Computed properties of Cu2MnGeS4 (I-4)

Cu2MnGeS4 was derived from Ag2MnGeS4 (I-4; itself a constructed crystal) by replacing Ag by Cu.

We optimised the atoms and lattice with plane-wave r2SCAN, keeping the symmetry. For comparison we relaxed it with the hybrid HSE06.

Computing times, on virtual CPUs of a shared AMD EPYC server
Method | k-points | One run
r2SCAN | 5×5×3 | 77 s on 2 CPUs
r2SCAN+rVV10 | 5×5×3 | 49 s on 2 CPUs
HSE06 | 3×3×2 | 97 s on 2 CPUs
HISS | 3×3×2 | 1.7 min on 2 CPUs
PBEsol+DMFT (w2dynamics) | 8×8×8 | not given
One run is the wall time to compute the 16-atom cell from scratch, at fixed geometry with those k-points, plus any analysis of its bands, orbitals and charges, which differs between methods. Semilocal runs correct the energies, forces and stresses of HSE06 and HISS for a coarse k-mesh, and a single run's time leaves them out. DMFT's k-points and times are for primitive cells, which can have fewer atoms, and one run covers its bands and all the iterations of its loop.

The formation energy's elemental references include antiferromagnetic fcc Mn and the S8 molecule. The HSE06 k-mesh is coarse, which can put its gap about 0.05 eV off. Bulk Cu2MnGeS4 was computed with one antiparallel order, which can lower its symmetry. At its relaxed geometry under PBEsol, the parallel order ends about 25 meV per magnetic atom higher, and no other order was tried.

The crystal is tetragonal (I-4). Its 16-atom cell in extended XYZ format, in Å:
16
Lattice="5.3179 0 0 0 -5.3179 0 0 0 -10.7426" pbc="T T T"
S 1.399 -1.351 -3.979
S 1.308 -4.058 -1.392
S 1.26 -1.308 -9.351
S 1.351 -3.919 -6.763
S 4.058 -4.01 -9.351
S 3.967 -1.399 -6.763
S 3.919 -3.967 -3.979
S 4.01 -1.26 -1.392
Mn 0 0 -5.371
Mn 2.659 -2.659 0
Ge 0 -2.659 -8.057
Ge 2.659 0 -2.686
Cu 0 0 0
Cu 2.659 0 -8.057
Cu 2.659 -2.659 -5.371
Cu 0 -2.659 -2.686

Property | Method and value
Band gap (eV) | r2SCAN gives 1.13, HSE06 gives 2.13
Formation energy (eV/atom) | r2SCAN gives −0.619, HSE06 gives −0.643
Volume per atom (Å³) | r2SCAN gives 18.99, HSE06 gives 19.50

In r2SCAN the valence edge is mainly Cu d and S p. The hybrid HISS in a DFT program disagrees on the band gap, giving 2.82 eV. PBEsol in a DFT program disagrees on the formation energy, giving −0.418 eV/atom. Dynamical mean-field theory (PBEsol+DMFT in w2dynamics; U = 6 eV and J = 0.76 eV on Mn d; a static U of 3 eV on S p) describes the paramagnet at 600 K. Such results depend on U and J, and a gap is typically 0.6 eV off. The paramagnet is an insulator, whose states are 7% Mn d just below the gap and 4% just above. It has a gap of about 1.2 eV and unscreened d moments of up to 4.7 μB.

A sample of this composition has been made, with a cell that fits Pmn21 (Quintero et al., 2014).

At 0 K, r2SCAN finds no imaginary vibration at the zone centre.